Relaxed structures: NaTlSe2

In NaTlSe2, every Tl atom was replaced by Al or In. Each began in the structure of NaTlSe2, and the atoms and the lattice relaxed within its symmetry.

NaTlSe2 (P-6m2), relaxed in LDA (GPAW):
{"group": "P-6m2", "cell": {"a": 4.527, "c": 5.911}, "sites": [["Na", "1a", 0, 0, 0], ["Se", "2i", "2/3", "1/3", 0.2138], ["Tl", "1d", "1/3", "2/3", 0.5]]}

NaTlSe2 (P-6m2), relaxed in r2SCAN-L (VASP):
{"group": "P-6m2", "cell": {"a": 4.7, "c": 6.185}, "sites": [["Na", "1a", 0, 0, 0], ["Se", "2i", "2/3", "1/3", 0.2004], ["Tl", "1d", "1/3", "2/3", 0.5]]}

NaTlSe2 (P-6m2), relaxed in WC (SIESTA):
{"group": "P-6m2", "cell": {"a": 4.666, "c": 5.993}, "sites": [["Na", "1a", 0, 0, 0], ["Se", "2i", "2/3", "1/3", 0.2149], ["Tl", "1d", "1/3", "2/3", 0.5]]}

NaInSe2 (P-6m2), unstable to distortion according to a learned potential, relaxed in PBEsol (Quantum ESPRESSO):
{"group": "P-6m2", "cell": {"a": 4.413, "c": 6.08}, "sites": [["In", "1d", "1/3", "2/3", 0.5], ["Na", "1a", 0, 0, 0], ["Se", "2i", "2/3", "1/3", 0.2246]]}

NaInSe2 (P-6m2), unstable to distortion according to a learned potential, relaxed in LDA (GPAW):
{"group": "P-6m2", "cell": {"a": 4.313, "c": 6.064}, "sites": [["In", "1d", "1/3", "2/3", 0.5], ["Na", "1a", 0, 0, 0], ["Se", "2i", "2/3", "1/3", 0.226]]}

NaInSe2 (P-6m2), unstable to distortion according to a learned potential, relaxed in r2SCAN (VASP):
{"group": "P-6m2", "cell": {"a": 4.363, "c": 6.269}, "sites": [["In", "1d", "1/3", "2/3", 0.5], ["Na", "1a", 0, 0, 0], ["Se", "2i", "2/3", "1/3", 0.2244]]}

NaInSe2 (P-6m2), unstable to distortion according to a learned potential, relaxed in r2SCAN-L (VASP):
{"group": "P-6m2", "cell": {"a": 4.385, "c": 6.3}, "sites": [["In", "1d", "1/3", "2/3", 0.5], ["Na", "1a", 0, 0, 0], ["Se", "2i", "2/3", "1/3", 0.2233]]}

NaInSe2 (P-6m2), unstable to distortion according to a learned potential, relaxed in WC (SIESTA):
{"group": "P-6m2", "cell": {"a": 4.423, "c": 6.187}, "sites": [["In", "1d", "1/3", "2/3", 0.5], ["Na", "1a", 0, 0, 0], ["Se", "2i", "2/3", "1/3", 0.2278]]}

NaInSe2 (P-6m2), held on the lattice of NaTlSe2, relaxed in PBEsol (Quantum ESPRESSO):
{"group": "P-6m2", "cell": {"a": 4.633, "c": 5.948}, "sites": [["In", "1d", "1/3", "2/3", 0.5], ["Na", "1a", 0, 0, 0], ["Se", "2i", "2/3", "1/3", 0.2215]]}

NaInSe2 (P-6m2), held on the lattice of NaTlSe2, relaxed in LDA (GPAW):
{"group": "P-6m2", "cell": {"a": 4.519, "c": 5.906}, "sites": [["In", "1d", "1/3", "2/3", 0.5], ["Na", "1a", 0, 0, 0], ["Se", "2i", "2/3", "1/3", 0.2242]]}

NaInSe2 (P-6m2), held on the lattice of NaTlSe2, relaxed in r2SCAN (VASP):
{"group": "P-6m2", "cell": {"a": 4.689, "c": 6.128}, "sites": [["In", "1d", "1/3", "2/3", 0.5], ["Na", "1a", 0, 0, 0], ["Se", "2i", "2/3", "1/3", 0.2121]]}

NaInSe2 (P-6m2), held on the lattice of NaTlSe2, relaxed in r2SCAN-L (VASP):
{"group": "P-6m2", "cell": {"a": 4.69, "c": 6.199}, "sites": [["In", "1d", "1/3", "2/3", 0.5], ["Na", "1a", 0, 0, 0], ["Se", "2i", "2/3", "1/3", 0.2108]]}

NaInSe2 (P-6m2), held on the lattice of NaTlSe2, relaxed in WC (SIESTA):
{"group": "P-6m2", "cell": {"a": 4.64, "c": 6.012}, "sites": [["In", "1d", "1/3", "2/3", 0.5], ["Na", "1a", 0, 0, 0], ["Se", "2i", "2/3", "1/3", 0.2258]]}
